Relaxed structures: HfSn2PtSe8

In HfSn2PtSe8, every Pt atom was replaced by Zr or W. Each began in the structure of HfSn2PtSe8, and the atoms and the lattice relaxed within its symmetry.

HfSn2PtSe8 (P3m1), relaxed in rev-vdW-DF2 (Quantum ESPRESSO):
{"group": "P3m1", "cell": {"a": 3.803, "c": 23.659}, "sites": [["Hf", "1a", 0, 0, 0.2387], ["Pt", "1a", 0, 0, 0.9984], ["Se", "1b", "1/3", "2/3", 0.0523], ["Se", "1b", "1/3", "2/3", 0.3041], ["Se", "1b", "1/3", "2/3", 0.5688], ["Se", "1b", "1/3", "2/3", 0.8315], ["Se", "1c", "2/3", "1/3", 0.173], ["Se", "1c", "2/3", "1/3", 0.4318], ["Se", "1c", "2/3", "1/3", 0.6942], ["Se", "1c", "2/3", "1/3", 0.9445], ["Sn", "1a", 0, 0, 0.5002], ["Sn", "1a", 0, 0, 0.7626]]}

HfSn2ZrSe8 (P3m1), relaxed in rev-vdW-DF2 (Quantum ESPRESSO):
{"group": "P3m1", "cell": {"a": 3.805, "c": 24.731}, "sites": [["Hf", "1a", 0, 0, 0.2489], ["Se", "1b", "1/3", "2/3", 0.0644], ["Se", "1b", "1/3", "2/3", 0.3115], ["Se", "1b", "1/3", "2/3", 0.565], ["Se", "1b", "1/3", "2/3", 0.8161], ["Se", "1c", "2/3", "1/3", 0.1863], ["Se", "1c", "2/3", "1/3", 0.4342], ["Se", "1c", "2/3", "1/3", 0.6854], ["Se", "1c", "2/3", "1/3", 0.9371], ["Sn", "1a", 0, 0, 0.4996], ["Sn", "1a", 0, 0, 0.7508], ["Zr", "1a", 0, 0, 0.0008]]}

HfSn2WSe8 (P3m1), unstable to distortion according to a learned potential, relaxed in rev-vdW-DF2 (Quantum ESPRESSO):
{"group": "P3m1", "cell": {"a": 3.716, "c": 24.678}, "sites": [["Hf", "1a", 0, 0, 0.2444], ["Se", "1b", "1/3", "2/3", 0.0613], ["Se", "1b", "1/3", "2/3", 0.3086], ["Se", "1b", "1/3", "2/3", 0.5655], ["Se", "1b", "1/3", "2/3", 0.823], ["Se", "1c", "2/3", "1/3", 0.1798], ["Se", "1c", "2/3", "1/3", 0.4321], ["Se", "1c", "2/3", "1/3", 0.6894], ["Se", "1c", "2/3", "1/3", 0.9404], ["Sn", "1a", 0, 0, 0.4988], ["Sn", "1a", 0, 0, 0.756], ["W", "1a", 0, 0, 0.0008]]}
